Relaxed structures: CdHg4Zn3S8

In CdHg4Zn3S8, one Zn atom in 9 (site 3 of 3) was replaced by Mg or Al. All runs used one cell of 48 atoms, in which the atoms and the lattice relaxed.

CdHg4Zn3S8 (P3m1), relaxed in r2SCAN+SOC:
{"group": "P3m1", "cell": {"a": 4.013, "c": 26.715}, "sites": [["Cd", "1a", 0, 0, 0.1257], ["Hg", "1a", 0, 0, 0.3911], ["Hg", "1a", 0, 0, 0.8631], ["Hg", "1c", "2/3", "1/3", 0.2586], ["Hg", "1c", "2/3", "1/3", 0.9953], ["S", "1a", 0, 0, 0.2202], ["S", "1a", 0, 0, 0.4857], ["S", "1a", 0, 0, 0.7124], ["S", "1a", 0, 0, 0.9572], ["S", "1c", "2/3", "1/3", 0.0895], ["S", "1c", "2/3", "1/3", 0.3527], ["S", "1c", "2/3", "1/3", 0.5988], ["S", "1c", "2/3", "1/3", 0.8251], ["Zn", "1a", 0, 0, 0.6251], ["Zn", "1c", "2/3", "1/3", 0.5115], ["Zn", "1c", "2/3", "1/3", 0.7381]]}

Mg substituting for Zn (site 3 of 3) in CdHg4Zn3S8 (P3m1), 1 in 9, relaxed in r2SCAN:
{"group": "P31m", "cell": {"a": 6.985, "c": 26.777}, "sites": [["Cd", "3c", 0, 0.6682, 0.8741], ["Hg", "1a", 0, 0, 0.0056], ["Hg", "1a", 0, 0, 0.7419], ["Hg", "2b", "1/3", "2/3", 0.0035], ["Hg", "2b", "1/3", "2/3", 0.7415], ["Hg", "3c", 0, 0.6646, 0.1364], ["Hg", "3c", 0, 0.6674, 0.6091], ["Mg", "1a", 0, 0, 0.2635], ["S", "1a", 0, 0, 0.1727], ["S", "1a", 0, 0, 0.4003], ["S", "1a", 0, 0, 0.6475], ["S", "1a", 0, 0, 0.9105], ["S", "2b", "1/3", "2/3", 0.1752], ["S", "2b", "1/3", "2/3", 0.4021], ["S", "2b", "1/3", "2/3", 0.6471], ["S", "2b", "1/3", "2/3", 0.9092], ["S", "3c", 0, 0.654, 0.2887], ["S", "3c", 0, 0.6648, 0.0421], ["S", "3c", 0, 0.6665, 0.7797], ["S", "3c", 0, 0.6674, 0.5141], ["Zn", "1a", 0, 0, 0.488], ["Zn", "2b", "1/3", "2/3", 0.2621], ["Zn", "2b", "1/3", "2/3", 0.4892], ["Zn", "3c", 0, 0.6628, 0.3757]]}

Mg substituting for Zn (site 3 of 3) in CdHg4Zn3S8 (P3m1), 1 in 9, relaxed in PBEsol:
{"group": "P31m", "cell": {"a": 6.941, "c": 26.505}, "sites": [["Cd", "3c", 0, 0.6678, 0.1258], ["Hg", "1a", 0, 0, 0.2576], ["Hg", "1a", 0, 0, 0.9948], ["Hg", "2b", "1/3", "2/3", 0.2581], ["Hg", "2b", "1/3", "2/3", 0.9964], ["Hg", "3c", 0, 0.6648, 0.8637], ["Hg", "3c", 0, 0.6675, 0.3904], ["Mg", "1a", 0, 0, 0.7362], ["S", "1a", 0, 0, 0.09], ["S", "1a", 0, 0, 0.3523], ["S", "1a", 0, 0, 0.5999], ["S", "1a", 0, 0, 0.828], ["S", "2b", "1/3", "2/3", 0.0909], ["S", "2b", "1/3", "2/3", 0.3528], ["S", "2b", "1/3", "2/3", 0.5978], ["S", "2b", "1/3", "2/3", 0.8256], ["S", "3c", 0, 0.652, 0.7115], ["S", "3c", 0, 0.6652, 0.9583], ["S", "3c", 0, 0.6663, 0.2205], ["S", "3c", 0, 0.6675, 0.4856], ["Zn", "1a", 0, 0, 0.5116], ["Zn", "2b", "1/3", "2/3", 0.5102], ["Zn", "2b", "1/3", "2/3", 0.7381], ["Zn", "3c", 0, 0.6625, 0.624]]}

Mg substituting for Zn (site 3 of 3) in CdHg4Zn3S8 (P3m1), 1 in 9, relaxed in r2SCAN+SOC:
{"group": "P31m", "cell": {"a": 6.975, "c": 26.702}, "sites": [["Cd", "3c", 0, 0.6683, 0.1259], ["Hg", "1a", 0, 0, 0.2582], ["Hg", "1a", 0, 0, 0.9943], ["Hg", "2b", "1/3", "2/3", 0.2584], ["Hg", "2b", "1/3", "2/3", 0.9964], ["Hg", "3c", 0, 0.6645, 0.8639], ["Hg", "3c", 0, 0.6672, 0.3904], ["Mg", "1a", 0, 0, 0.7369], ["S", "1a", 0, 0, 0.0893], ["S", "1a", 0, 0, 0.3525], ["S", "1a", 0, 0, 0.5995], ["S", "1a", 0, 0, 0.828], ["S", "2b", "1/3", "2/3", 0.0906], ["S", "2b", "1/3", "2/3", 0.3527], ["S", "2b", "1/3", "2/3", 0.5977], ["S", "2b", "1/3", "2/3", 0.8255], ["S", "3c", 0, 0.654, 0.7115], ["S", "3c", 0, 0.6648, 0.9582], ["S", "3c", 0, 0.6666, 0.2206], ["S", "3c", 0, 0.6674, 0.4853], ["Zn", "1a", 0, 0, 0.5116], ["Zn", "2b", "1/3", "2/3", 0.5104], ["Zn", "2b", "1/3", "2/3", 0.7382], ["Zn", "3c", 0, 0.6629, 0.6242]]}

Al substituting for Zn (site 3 of 3) in CdHg4Zn3S8 (P3m1), 1 in 9, relaxed in r2SCAN:
{"group": "P31m", "cell": {"a": 6.965, "c": 26.907}, "sites": [["Al", "1a", 0, 0, 0.7376], ["Cd", "3c", 0, 0.6649, 0.127], ["Hg", "1a", 0, 0, 0.2593], ["Hg", "1a", 0, 0, 0.9985], ["Hg", "2b", "1/3", "2/3", 0.2594], ["Hg", "2b", "1/3", "2/3", 0.9963], ["Hg", "3c", 0, 0.661, 0.8646], ["Hg", "3c", 0, 0.6665, 0.3911], ["S", "1a", 0, 0, 0.0914], ["S", "1a", 0, 0, 0.3536], ["S", "1a", 0, 0, 0.5979], ["S", "1a", 0, 0, 0.8205], ["S", "2b", "1/3", "2/3", 0.09], ["S", "2b", "1/3", "2/3", 0.3536], ["S", "2b", "1/3", "2/3", 0.5997], ["S", "2b", "1/3", "2/3", 0.8227], ["S", "3c", 0, 0.6659, 0.4871], ["S", "3c", 0, 0.6665, 0.2207], ["S", "3c", 0, 0.6693, 0.9566], ["S", "3c", 0, 0.6786, 0.7109], ["Zn", "1a", 0, 0, 0.5097], ["Zn", "2b", "1/3", "2/3", 0.5111], ["Zn", "2b", "1/3", "2/3", 0.7379], ["Zn", "3c", 0, 0.6693, 0.6221]]}

Al substituting for Zn (site 3 of 3) in CdHg4Zn3S8 (P3m1), 1 in 9, relaxed in PBEsol:
{"group": "P31m", "cell": {"a": 6.931, "c": 26.549}, "sites": [["Al", "1a", 0, 0, 0.7378], ["Cd", "3c", 0, 0.6653, 0.1267], ["Hg", "1a", 0, 0, 0.2587], ["Hg", "1a", 0, 0, 0.9977], ["Hg", "2b", "1/3", "2/3", 0.2587], ["Hg", "2b", "1/3", "2/3", 0.9959], ["Hg", "3c", 0, 0.6619, 0.8643], ["Hg", "3c", 0, 0.6665, 0.3906], ["S", "1a", 0, 0, 0.0911], ["S", "1a", 0, 0, 0.3534], ["S", "1a", 0, 0, 0.5986], ["S", "1a", 0, 0, 0.8224], ["S", "2b", "1/3", "2/3", 0.0899], ["S", "2b", "1/3", "2/3", 0.3534], ["S", "2b", "1/3", "2/3", 0.6], ["S", "2b", "1/3", "2/3", 0.8241], ["S", "3c", 0, 0.6661, 0.4867], ["S", "3c", 0, 0.6665, 0.2207], ["S", "3c", 0, 0.6687, 0.9571], ["S", "3c", 0, 0.6758, 0.7117], ["Zn", "1a", 0, 0, 0.5098], ["Zn", "2b", "1/3", "2/3", 0.5109], ["Zn", "2b", "1/3", "2/3", 0.7381], ["Zn", "3c", 0, 0.6687, 0.6216]]}

Al substituting for Zn (site 3 of 3) in CdHg4Zn3S8 (P3m1), 1 in 9, relaxed in r2SCAN+SOC:
{"group": "P31m", "cell": {"a": 6.956, "c": 26.827}, "sites": [["Al", "1a", 0, 0, 0.738], ["Cd", "3c", 0, 0.6651, 0.127], ["Hg", "1a", 0, 0, 0.2593], ["Hg", "1a", 0, 0, 0.9981], ["Hg", "2b", "1/3", "2/3", 0.2593], ["Hg", "2b", "1/3", "2/3", 0.9962], ["Hg", "3c", 0, 0.661, 0.8649], ["Hg", "3c", 0, 0.6664, 0.3905], ["S", "1a", 0, 0, 0.0911], ["S", "1a", 0, 0, 0.3536], ["S", "1a", 0, 0, 0.5977], ["S", "1a", 0, 0, 0.8212], ["S", "2b", "1/3", "2/3", 0.0898], ["S", "2b", "1/3", "2/3", 0.3535], ["S", "2b", "1/3", "2/3", 0.5996], ["S", "2b", "1/3", "2/3", 0.8234], ["S", "3c", 0, 0.6659, 0.4866], ["S", "3c", 0, 0.6666, 0.221], ["S", "3c", 0, 0.669, 0.9569], ["S", "3c", 0, 0.6785, 0.7111], ["Zn", "1a", 0, 0, 0.5092], ["Zn", "2b", "1/3", "2/3", 0.5106], ["Zn", "2b", "1/3", "2/3", 0.7383], ["Zn", "3c", 0, 0.6693, 0.622]]}
